Orthorhombic Sr2ScBiSn2O9 from first principles

Sr2ScBiSn2O9 was modelled from Ba2ScBiTi2O9 (Cmmm) by replacing Ti by Pb, then replacing Pb by Sn, then replacing Ba by Sr.

The geometry is from r2SCAN (VASP, 520 eV cutoff) under symmetry constraints. Single-point runs followed with the hybrid HSE06 (VASP). Values from PBEsol (VASP) follow a separate relaxation.

Computing times, on virtual CPUs of a shared Intel Xeon server
Method | k-points | One run
r2SCAN (VASP) | 5×5×7 | 3.9 min on 8 CPUs
PBEsol (VASP) | 5×5×7 | 2.3 min on 8 CPUs
MS2 (VASP) | 5×5×7 | 12 min on 2 CPUs
OFR2 (VASP) | 5×5×7 | 4.2 min on 4 CPUs
HSE06 (VASP) | 3×3×4 | 62 min on 16 CPUs
One run is the wall time to compute the 15-atom cell from scratch, at fixed geometry with those k-points, plus any analysis of its bands, orbitals and charges, which differs between methods. Semilocal runs correct the energies, forces and stresses of HSE06 (VASP) for a coarse k-mesh, and a single run's time leaves them out.

A machine-learned potential finds that this structure, once disturbed, distorts and gains at least 100 meV per atom. Spin-orbit coupling is left out of the properties listed below, though the crystal holds Bi. Optical values are for the mean permittivity over polarisations, from direct transitions, broadened by 0.1 eV or more, and lack excitons, local fields and phonons. They have a k-mesh of their own (8×8×10), which can leave them a few per cent off. For HSE06 they come from the transitions of r2SCAN, all moved by the difference between the direct gaps, which can jump by a few tenths of an eV where that gap changes its k-point or its bands. The onset of absorption is not the band gap. In tests on known crystals, it was typically 23% too low in PBEsol and 8% too low in r2SCAN, but 9% too high with the hybrid HSE06. The HSE06 k-mesh is coarse, which can put its gap about 0.05 eV off.

The crystal is orthorhombic (Cmmm). Its primitive cell in extended XYZ format, in Å:
15
Lattice="2.8692 -8.6219 0 2.8692 8.6219 0 0 0 4.0783" pbc="T T T"
O 2.869 0 0
O 1.435 4.311 2.039
O 1.435 -4.311 2.039
O 2.869 -5.914 0
O 2.869 5.914 0
O 1.391 1.423 2.039
O 4.347 -1.423 2.039
O 1.391 -1.423 2.039
O 4.347 1.423 2.039
Sc 2.869 0 2.039
Sn 2.869 -5.738 2.039
Sn 2.869 5.738 2.039
Sr 2.869 -2.704 0
Sr 2.869 2.704 0
Bi 0 0 0

Property | Method and value
Band gap (eV) | r2SCAN gives 2.63, HSE06 gives 3.42, PBEsol gives 2.25
Formation energy (eV/atom) | r2SCAN gives −2.423, PBEsol gives −2.280
Volume per atom (Å³) | r2SCAN gives 13.45, PBEsol gives 13.38
Onset of strong absorption (10 per μm), in eV | r2SCAN gives 3.33, HSE06 gives 4.20, PBEsol gives 2.99

In r2SCAN the gap is indirect; the valence edge is mainly O p; the conduction edge is mainly Bi p.

At 0 K, the machine-learned potential MACE-MPA-0 finds it unstable, with imaginary vibration at the zone centre (down to 190i cm⁻¹).